Hexagonal Hf2MoSe4Te2 from first principles

This crystal was modelled from W2MoSe4Te2 (P-6m2) by replacing W by Hf.

Method
VASP relaxed the cell in r2SCAN+rVV10, with PBE PAW potentials (Se, Mo_sv, Te, Hf_pv), a 500 eV cutoff, Gaussian smearing of 0.1 eV. That geometry also served for the hybrid HSE06 (VASP). A copy was also relaxed with rev-vdW-DF2 (VASP).

Computing times, on virtual CPUs of a shared Intel Xeon server
Method | k-points | One run
r2SCAN+rVV10 (VASP) | 11×11×2 | not given
rev-vdW-DF2 (VASP) | 11×11×2 | not given
TASK (VASP) | 11×11×2 | not given
HSEsol (VASP) | 6×6×1 | not given
HSE06 (VASP) | 10×10×2 | not given
PBEsol+DMFT (w2dynamics) | 10×10×2 | 9.4 min on 8 CPUs
One run is the wall time to compute the 9-atom cell from scratch, at fixed geometry with those k-points, plus any analysis of its bands, orbitals and charges, which differs between methods. HSE06 (VASP) takes its exact exchange from every second k-point along each axis. DMFT's k-points and times are for primitive cells, which can have fewer atoms, and one run covers its bands and all the iterations of its loop.

A machine-learned potential finds that this structure, once disturbed, distorts and gains at least 12 meV per atom. HSE06 tends to make a metal's bands too wide and its moments too large, so a GGA is often nearer to measurement. The density of states is a broadened average over interpolated bands, and can be 20% or more from the value at the Fermi level itself.

Structure
Hexagonal, P-6m2 (No. 187), with a = 3.620 Å, c = 20.652 Å
Se 2g (0, 0, 0.2471), 2g (0, 0, 0.4089)
Mo 1a (0, 0, 0)
Te 2i (2/3, 1/3, 0.0857)
Hf 2i (2/3, 1/3, 0.3283)

Properties
Formation energy (eV/atom): r2SCAN+rVV10 gives −0.992, rev-vdW-DF2 gives −0.856
Volume per atom (Å³): r2SCAN+rVV10 gives 26.05, rev-vdW-DF2 gives 25.48
Density of states at E_F (states/eV per atom): r2SCAN+rVV10 gives 0.25, HSE06 gives 0.15, rev-vdW-DF2 gives 0.32

It has no band gap in r2SCAN+rVV10, and the states at the Fermi level are mainly Hf d and Mo d. It has none in HSE06 either. Dynamical mean-field theory (PBEsol+DMFT in w2dynamics; U = 3.2 eV and J = 0.53 eV on Mo d; a static U of 3 eV on Se p and 2 eV on Te p) describes the paramagnet at 600 K. Such results depend on U and J, and some true Mott insulators stay metals. The paramagnet is a Fermi liquid. It has a mass enhancement of 1.1 and no large unscreened d moment.